Relaxed structures: Cu2Co2AsSb

One point defect at a time was put into Cu2Co2AsSb: Cu vacancy (next to 4 As, 4 Co and 1 Sb); As vacancy; Cu-on-Sb antisite. The perfect cell has 24 atoms. Its lattice was held, and the atoms relaxed.

A neutral Cu vacancy (next to 4 As, 4 Co and 1 Sb) in Cu2Co2AsSb (P4mm), 24-atom cell, spin-polarized, relaxed in PBE (VASP):
{"group": "I4mm", "cell": {"a": 7.725, "c": 11.711}, "sites": [["As", "8c", 0.2468, 0.2468, 0.3776], ["Co", "8d", 0, 0.2493, 0.7582], ["Co", "8d", 0, 0.2499, 0.2565], ["Cu", "2a", 0, 0, 0.8985], ["Cu", "4b", 0, 0.5, 0.3973], ["Cu", "8c", 0.2469, 0.2469, 0.5968], ["Sb", "2a", 0, 0, 0.1157], ["Sb", "2a", 0, 0, 0.6101], ["Sb", "4b", 0, 0.5, 0.1145]]}

A neutral As vacancy in Cu2Co2AsSb (P4mm), 24-atom cell, spin-polarized, relaxed in PBE (VASP):
{"group": "I4mm", "cell": {"a": 7.725, "c": 11.711}, "sites": [["As", "2a", 0, 0, 0.6341], ["As", "4b", 0, 0.5, 0.1262], ["Co", "8d", 0, 0.2471, 0.513], ["Co", "8d", 0, 0.2521, 0.9982], ["Cu", "2a", 0, 0, 0.3606], ["Cu", "2a", 0, 0, 0.8517], ["Cu", "4b", 0, 0.5, 0.3476], ["Cu", "8c", 0.2309, 0.2309, 0.145], ["Sb", "8c", 0.2459, 0.2459, 0.363]]}

A neutral Cu-on-Sb antisite in Cu2Co2AsSb (P4mm), 24-atom cell, spin-polarized, relaxed in PBE (VASP):
{"group": "I4mm", "cell": {"a": 7.725, "c": 11.711}, "sites": [["As", "8c", 0.247, 0.247, 0.3765], ["Co", "8d", 0, 0.2457, 0.2531], ["Co", "8d", 0, 0.2505, 0.7596], ["Cu", "2a", 0, 0, 0.4126], ["Cu", "2a", 0, 0, 0.6268], ["Cu", "2a", 0, 0, 0.8943], ["Cu", "4b", 0, 0.5, 0.3965], ["Cu", "8c", 0.227, 0.227, 0.5941], ["Sb", "2a", 0, 0, 0.1101], ["Sb", "4b", 0, 0.5, 0.115]]}
